Relaxed structures: VMoN2

In VMoN2, every N atom was replaced by P or As. Each began in the structure of VMoN2, and the atoms and the lattice relaxed within its symmetry.

VMoN2 (P3m1), relaxed in r2SCAN (VASP):
{"group": "P3m1", "cell": {"a": 2.801, "c": 10.976}, "sites": [["Mo", "1a", 0, 0, 0.4928], ["Mo", "1a", 0, 0, 0.7566], ["N", "1b", "1/3", "2/3", 0.6317], ["N", "1b", "1/3", "2/3", 0.8843], ["N", "1c", "2/3", "1/3", 0.125], ["N", "1c", "2/3", "1/3", 0.361], ["V", "1a", 0, 0, 0.0054], ["V", "1a", 0, 0, 0.2432]]}

VMoN2 (P3m1), relaxed in LDA (VASP):
{"group": "P3m1", "cell": {"a": 2.767, "c": 10.843}, "sites": [["Mo", "1a", 0, 0, 0.4933], ["Mo", "1a", 0, 0, 0.7562], ["N", "1b", "1/3", "2/3", 0.6302], ["N", "1b", "1/3", "2/3", 0.8838], ["N", "1c", "2/3", "1/3", 0.1257], ["N", "1c", "2/3", "1/3", 0.3617], ["V", "1a", 0, 0, 0.0054], ["V", "1a", 0, 0, 0.2437]]}

VMoP2 (P3m1), relaxed in PBE (Quantum ESPRESSO):
{"group": "P3m1", "cell": {"a": 3.189, "c": 12.689}, "sites": [["Mo", "1a", 0, 0, 0.4979], ["Mo", "1a", 0, 0, 0.7527], ["P", "1b", "1/3", "2/3", 0.6261], ["P", "1b", "1/3", "2/3", 0.8815], ["P", "1c", "2/3", "1/3", 0.1249], ["P", "1c", "2/3", "1/3", 0.3667], ["V", "1a", 0, 0, 0.0023], ["V", "1a", 0, 0, 0.2479]]}

VMoP2 (P3m1), relaxed in LDA (VASP):
{"group": "P3m1", "cell": {"a": 3.136, "c": 12.551}, "sites": [["Mo", "1a", 0, 0, 0.4975], ["Mo", "1a", 0, 0, 0.753], ["P", "1b", "1/3", "2/3", 0.626], ["P", "1b", "1/3", "2/3", 0.8823], ["P", "1c", "2/3", "1/3", 0.1249], ["P", "1c", "2/3", "1/3", 0.3661], ["V", "1a", 0, 0, 0.0026], ["V", "1a", 0, 0, 0.2475]]}

VMoAs2 (P3m1), relaxed in PBE (Quantum ESPRESSO):
{"group": "P3m1", "cell": {"a": 3.311, "c": 13.317}, "sites": [["As", "1b", "1/3", "2/3", 0.626], ["As", "1b", "1/3", "2/3", 0.881], ["As", "1c", "2/3", "1/3", 0.1246], ["As", "1c", "2/3", "1/3", 0.3678], ["Mo", "1a", 0, 0, 0.4978], ["Mo", "1a", 0, 0, 0.7527], ["V", "1a", 0, 0, 0.0022], ["V", "1a", 0, 0, 0.2478]]}

VMoAs2 (P3m1), relaxed in LDA (VASP):
{"group": "P3m1", "cell": {"a": 3.248, "c": 13.132}, "sites": [["As", "1b", "1/3", "2/3", 0.626], ["As", "1b", "1/3", "2/3", 0.8819], ["As", "1c", "2/3", "1/3", 0.1247], ["As", "1c", "2/3", "1/3", 0.367], ["Mo", "1a", 0, 0, 0.4974], ["Mo", "1a", 0, 0, 0.7531], ["V", "1a", 0, 0, 0.0026], ["V", "1a", 0, 0, 0.2474]]}
